Computed properties of RuCoCu2Al2 (Fmm2)

The starting structure is that of Al2Cu (I4/mcm), with 1/4 of the Al replaced by Ru and 1/4 of the Al replaced by Co in one ordered arrangement.

How was it computed?
We optimised the atoms and lattice with plane-wave r2SCAN in our DFT code, keeping the symmetry. For comparison we relaxed it with the hybrid HSE06 (our DFT code) and PBEsol (our DFT code).

Computing times, on virtual CPUs of a shared AMD EPYC server
Method | k-points | One run
r2SCAN (our DFT code) | 10×10×10 | 3.3 min on 1 CPU
r2SCAN (VASP) | 10×10×10 | not given
PBEsol (our DFT code) | 10×10×10 | 2.3 min on 1 CPU
r2SCAN+rVV10 (our DFT code) | 10×10×10 | 2.3 min on 1 CPU
HSEsol (our DFT code) | 8×8×8 | 3 min on 8 CPUs
HSE06 (our DFT code) | 8×8×8 | 1.9 min on 8 CPUs
One run is the wall time to compute the 6-atom cell from scratch, at fixed geometry with those k-points, plus any analysis of its bands, orbitals and charges, which differs between methods.

A machine-learned potential finds that this structure, once disturbed, distorts and gains at least 206 meV per atom. r2SCAN tends to overstate a metal's moments. HSE06 tends to make a metal's bands too wide and its moments too large, so a GGA is often nearer to measurement. The density of states is a broadened average over interpolated bands, and can be 20% or more from the value at the Fermi level itself. Bulk RuCoCu2Al2 was computed with parallel spins. At its relaxed geometry under PBEsol, one antiparallel start ends within 15 meV per magnetic atom, so the true order is left open. That test may not hold for r2SCAN, which finds much larger moments.

Where are the atoms?
The crystal is orthorhombic (Fmm2). Its primitive cell in fractional coordinates:
a, b, c = 5.826, 4.518, 4.939 Å; α, β, γ = 75.92°, 48.77°, 55.31°
Al 0.8415 0.1359 0.8641
Al 0.1359 0.8415 0.1585
Co 0.6772 0.6772 0.3228
Cu 0.238 0.238 0.262
Cu 0.738 0.738 0.762
Ru 0.3694 0.3694 0.6306

What does the calculation predict?
Property | r2SCAN | HSE06 | PBEsol
Formation energy (eV/atom) | −0.016 | −0.067 | 0.014
Spin moment per atom (μB) | 0.47 | 0.53 | 0.25
Volume per atom (Å³) | 13.09 | 13.43 | 12.79
Density of states at E_F (states/eV per atom) | 0.39 | 0.20 | 0.86

It has no band gap in r2SCAN, and the states at the Fermi level are mainly Co d and Ru d. It has none in HSEsol or HSE06 either.

What is known of its stability?
At 0 K, the machine-learned potential PET-OMat-S finds it unstable, with imaginary vibration at the zone centre (down to 63i cm⁻¹).